Orthorhombic MnCo2Au from first principles

The starting structure is that of NiFe (P4/mmm), with Ni replaced by equal parts of Co and Au and Fe replaced by equal parts of Mn and Co in one ordered arrangement.

Method
The geometry is from PBE (VASP, 500 eV cutoff) under symmetry constraints. Single-point runs followed with r2SCAN (VASP).

Computing times, on virtual CPUs of a shared server
Method | k-points | One run
PBE (VASP) | 13×12×7 | 3.2 min on 2 CPUs
r2SCAN (VASP) | 13×12×7 | 11 min on 4 CPUs
One run is the wall time to compute the 4-atom cell from scratch, at fixed geometry with those k-points, plus any analysis of its bands, orbitals and charges, which differs between methods.

The relaxed crystal lies within 0.1 Å of the higher symmetry P4mm. In a test of crystals so near a higher symmetry, about one in twenty had stopped over 1 meV per atom short of its minimum. The density of states is a broadened average over interpolated bands, and can be 20% or more from the value at the Fermi level itself. The formation energy's elemental references include antiferromagnetic fcc Mn. The Fermi velocity is from interpolated bands, which at times puts it 10 to 20% too low. Bulk MnCo2Au was computed with parallel spins. At its relaxed geometry under PBE, the lower of two antiparallel starts ends within 15 meV per magnetic atom, so the true order is left open.

Structure
data_MnCo2Au
_symmetry_space_group_name_H-M 'Pmm2'
_symmetry_Int_Tables_number 25
_cell_length_a 3
_cell_length_b 3.067
_cell_length_c 5.868
_cell_angle_alpha 90
_cell_angle_beta 90
_cell_angle_gamma 90
loop_
_atom_site_label
_atom_site_fract_x
_atom_site_fract_y
_atom_site_fract_z
Mn1 0 0 0.0289
Co1 0 0 0.4583
Co2 0.5 0.5 0.2672
Au1 0.5 0.5 0.7455

Properties
Property | PBE | r2SCAN
Formation energy (eV/atom) | 0.093 | n/a
Spin moment per atom (μB) | 1.74 | 1.86
Volume per atom (Å³) | 13.50 | n/a
Density of states at E_F (states/eV per atom) | 0.93 | 0.83
Mean Fermi velocity (10⁵ m/s) | 2.3 | 2.6

It has no band gap in PBE, and the states at the Fermi level are mainly Co d. The machine-learned potential SevenNet-0 has no result, as it relaxes the parent to another structure.

Stability
In PBE it is unstable against its elements.